Orthorhombic HfV3O8 from first principles

This crystal was derived from HfTi3O8 (C222; itself made from TiO2 by substitution) by replacing Ti by V.

r2SCAN: meta-GGA DFT (VASP), gave the structure
PBEsol: plane-wave DFT (VASP), relaxed for itself
PET-OMat-S: machine-learned potential, relaxed for itself

Computing times, on virtual CPUs of a shared Intel Xeon server
Method | k-points | One run
r2SCAN (VASP) | 7×7×6 | 7.6 min on 8 CPUs
PBEsol (VASP) | 7×7×6 | 3.3 min on 4 CPUs
LAK (VASP) | 7×7×6 | 17 min on 4 CPUs
PET-OMat-S | n/a | under 1 s on 1 CPU
One run is the wall time to compute the 12-atom cell from scratch, at fixed geometry with those k-points, plus any analysis of its bands, orbitals and charges, which differs between methods.

A machine-learned potential finds that this structure, once disturbed, distorts and gains at least 24 meV per atom. r2SCAN often misses the gap of magnetic compounds like this one. The density of states is a broadened average over interpolated bands, and can be 20% or more from the value at the Fermi level itself. The spins were started parallel, and another order may lie lower.

The crystal is orthorhombic (C222). Its primitive cell in extended XYZ format, in Å:
12
Lattice="2.6877 -4.7906 0 2.6877 4.7906 0 0 0 5.3662" pbc="T T T"
O 4.073 0.458 4.087
O 2.688 2.813 0
O 1.302 -0.458 4.087
O 2.688 -2.813 0
O 1.302 0.458 1.279
O 2.688 -2.092 2.683
O 4.073 -0.458 1.279
O 2.688 2.092 2.683
V 0 0 0
V 1.344 -2.395 4.03
V 1.344 2.395 1.336
Hf 2.688 0 2.683

At 0 K, PET-OMat-S finds it unstable, with imaginary vibration at the zone centre (down to 772i cm⁻¹).

Property | Method and value
Formation energy (eV/atom) | r2SCAN gives −2.890, PBEsol gives −2.683
Spin moment per atom (μB) | r2SCAN gives 0.25, PBEsol gives 0.25
Volume per atom (Å³) | r2SCAN gives 11.52, PBEsol gives 11.40, PET-OMat-S gives 12.09
Density of states within 0.4 eV of E_F (states/eV per atom) | r2SCAN gives 0.49, PBEsol gives 0.53

It has no band gap in r2SCAN, and the states at the Fermi level are mainly V d. Local-orbital PBEsol in the program CP2K has no result, as it didn't converge within the allowed steps.